Crystal record: TlPbBr2I (P4/mmm)

This crystal was derived from CsPbBr2I (P4/mmm; itself made from CsPbBr3 by substitution) by replacing Cs by Tl.

How was it computed?
Structure relaxed by PBEsol in the program GPAW. Also run on that structure: G0W0@LDA (ABINIT). Relaxed separately: PBEsol+SOC (our DFT code).

Computing times, on virtual CPUs of a shared Intel Xeon (Granite Rapids) server
Method | k-points | One run
PBEsol (GPAW) | 4×4×4 | not given
PBEsol+SOC (our DFT code) | 4×4×4 | 45 s on 1 CPU
r2SCAN (our DFT code) | 4×4×4 | 15 s on 1 CPU
G0W0@LDA (ABINIT) | 2×2×2 | not given
One run is the wall time to compute the 5-atom cell from scratch, at fixed geometry with those k-points, plus any analysis of its bands, orbitals and charges, which differs between methods.

A machine-learned potential finds that this structure, once disturbed, distorts and gains at least 92 meV per atom. The G0W0@LDA gap is rough, as its k-mesh is coarse. The formation energy's elemental references include the Br2 molecule and the I2 molecule.

Where are the atoms?
data_TlPbBr2I
_symmetry_space_group_name_H-M 'P4/mmm'
_symmetry_Int_Tables_number 123
_cell_length_a 5.79
_cell_length_b 5.79
_cell_length_c 6.256
_cell_angle_alpha 90
_cell_angle_beta 90
_cell_angle_gamma 90
loop_
_atom_site_label
_atom_site_fract_x
_atom_site_fract_y
_atom_site_fract_z
Br1 0 0.5 0.5
I1 0.5 0.5 0
Tl1 0 0 0
Pb1 0.5 0.5 0.5

What does the calculation predict?
Property | PBEsol | G0W0@LDA | PBEsol+SOC
Band gap (eV) | 1.00 | 1.89 | 0.00
Formation energy (eV/atom) | −0.774 | n/a | −0.689
Volume per atom (Å³) | 41.95 | n/a | 41.72
Harmonic-mean electron mass (m_e) | 0.144 | n/a | n/a
Harmonic-mean hole mass (m_e) | 0.11 | n/a | n/a

In PBEsol the gap is direct; the valence edge is mainly Br p and Pb s; the conduction edge is mainly Pb p.

What is known of its stability?
At 0 K, PBEsol finds it unstable, with imaginary vibration at the zone centre (down to 48i cm⁻¹).